Relaxed structures: Ge3Si3N8

In Ge3Si3N8, every Ge atom was replaced by Zr, Hf or Pb. Each began in the structure of Ge3Si3N8, and the atoms and the lattice relaxed within its symmetry.

Hf3Si3N8 (R-3m), held on the lattice of Ge3Si3N8, relaxed in PBE (Quantum ESPRESSO):
{"group": "R-3m", "cell": {"a": 5.689, "c": 13.928}, "sites": [["Hf", "9e", 0, 0.5, 0], ["N", "6c", 0, 0, 0.247], ["N", "18h", 0.0046, 0.5023, 0.2411], ["Si", "3b", 0, 0, 0.5], ["Si", "6c", 0, 0, 0.1271]]}
